Pb2ZnSeTe2 (I-4m2)

Pb2ZnSeTe2 was modelled from Hg2ZnSeTe2 (I-4m2; itself made from HgTe by substitution) by replacing Hg by Pb.

We optimised the atoms and lattice with plane-wave r2SCAN in our DFT code, keeping the symmetry. For comparison we relaxed it with the hybrid HSE06 (our DFT code) and PBEsol (our DFT code).

Computing times, on virtual CPUs of a shared AMD EPYC server
Method | k-points | One run
r2SCAN (our DFT code) | 5×5×5 | 53 s on 1 CPU
PBEsol (our DFT code) | 5×5×5 | 30 s on 1 CPU
TASK (VASP) | 5×5×5 | not given
LAK (VASP) | 5×5×5 | not given
HSE06 (our DFT code) | 4×4×4 | 66 s on 2 CPUs
HISS (our DFT code) | 4×4×4 | 69 s on 2 CPUs
One run is the wall time to compute the 6-atom cell from scratch, at fixed geometry with those k-points, plus any analysis of its bands, orbitals and charges, which differs between methods. Semilocal runs correct the energies, forces and stresses of HSE06 (our DFT code) and HISS (our DFT code) for a coarse k-mesh, and a single run's time leaves them out.

A machine-learned potential finds that this structure, once disturbed, distorts and gains at least 79 meV per atom. Spin-orbit coupling is left out of the properties listed below, though the crystal holds Pb and Te. The HSE06 k-mesh is coarse, which can put its gap about 0.1 eV off.

The crystal is tetragonal (I-4m2). Its primitive cell in POSCAR format:
Pb2ZnSeTe2
1.0
0 -4.5811 0
-4.5811 0 0
2.2906 -2.2906 -10.8414
Zn Se Te Pb
1 1 2 2
Direct
0.5 0.5 0
0.75 0.75 0.5
0.0653 0.4347 0.8694
0.4347 0.0653 0.1306
0.8354 0.1646 0.3292
0.1646 0.8354 0.6708

Band gap (eV): r2SCAN gives 0.81, HSE06 gives 1.14, PBEsol gives 0.49
Formation energy (eV/atom): r2SCAN gives −0.375, HSE06 gives −0.371, PBEsol gives −0.213
Volume per atom (Å³): r2SCAN gives 37.92, HSE06 gives 38.31, PBEsol gives 36.85
Harmonic-mean electron mass (m_e): r2SCAN gives 0.531, HSE06 gives 0.513, PBEsol gives 0.530
Harmonic-mean hole mass (m_e): r2SCAN gives 0.54, HSE06 gives 0.53, PBEsol gives 0.50
Highest TO phonon at Γ (cm⁻¹): r2SCAN gives 165, PBEsol gives 166

In r2SCAN the gap is indirect; the valence edge is mainly Te p and Se p; the conduction edge is mainly Pb p. TASK in the program VASP disagrees on the band gap, giving 1.65 eV. Local-orbital LDA in the program CP2K disagrees on the band gap, giving 0.20 eV.

At 0 K, r2SCAN finds it unstable, with imaginary vibration at the zone centre (down to 34i cm⁻¹).